Relaxed structures: Ga2Se3

The outermost plane of Se on both faces of a (010) film of Ga2Se3 was replaced by S or Te. The film has 20 atoms in its cell. They relaxed, at the in-plane lattice that an earlier step gave it.

A (010) film of Ga2Se3, about 12 Å thick, relaxed in PBE (GPAW):
20
Lattice="6.774 -0.0002 0 -2.1765 6.4531 0 0 0 23.1204" pbc="T T F"
Se 4.636 4.201 6.386
Se 2.105 0.916 6.631
Ga 2.641 3.171 7.054
Se 5.699 0.939 8.442
Ga 5.556 3.475 8.508
Ga 3.339 0.213 8.578
Se 1.177 4.185 8.731
Ga 4.543 6.439 10.516
Se 2.21 1.052 10.638
Se 4.459 4.064 10.551
Se 5.597 1.052 12.483
Se 1.072 4.064 12.569
Ga 1.156 6.439 12.605
Se 4.564 4.185 14.39
Ga -0.048 0.213 14.542
Ga 2.169 3.475 14.612
Se 2.312 0.939 14.679
Ga -0.746 3.171 16.066
Se 5.492 0.916 16.489
Se 1.249 4.201 16.734

A (010) film of Ga2Se3, about 12 Å thick, with S for the outermost Se, relaxed in PBE (GPAW):
20
Lattice="6.774 -0.0002 0 -2.1765 6.4531 0 0 0 23.3503" pbc="T T F"
Se 2.131 0.936 6.728
S 4.591 4.157 6.664
Ga 2.669 3.176 7.203
Se 5.705 0.938 8.559
Ga 5.539 3.469 8.64
Ga 3.342 0.218 8.684
Se 1.161 4.194 8.83
Ga 4.548 6.441 10.637
Se 2.215 1.057 10.746
Se 4.465 4.066 10.691
Se 5.602 1.057 12.604
Se 1.078 4.067 12.659
Ga 1.161 6.441 12.713
Se 4.548 4.194 14.521
Ga -0.045 0.219 14.667
Ga 2.153 3.469 14.71
Se 2.318 0.938 14.791
Ga -0.718 3.176 16.147
Se 5.518 0.936 16.622
S 1.204 4.157 16.686

A (010) film of Ga2Se3, about 12 Å thick, with Te for the outermost Se, relaxed in PBE (GPAW):
20
Lattice="6.774 -0.0002 0 -2.1765 6.4531 0 0 0 23.3503" pbc="T T F"
Te 4.701 4.233 6.219
Se 2.051 0.888 6.792
Ga 2.594 3.162 7.126
Se 5.69 0.943 8.547
Ga 5.586 3.489 8.578
Ga 3.337 0.209 8.714
Se 1.203 4.175 8.874
Se 4.456 4.065 10.611
Ga 4.541 6.441 10.616
Se 2.206 1.05 10.769
Se 5.593 1.05 12.581
Se 1.069 4.065 12.739
Ga 1.154 6.441 12.735
Se 4.59 4.175 14.477
Ga -0.05 0.209 14.636
Se 2.303 0.943 14.803
Ga 2.199 3.489 14.773
Ga -0.793 3.162 16.224
Se 5.438 0.888 16.558
Te 1.314 4.233 17.132
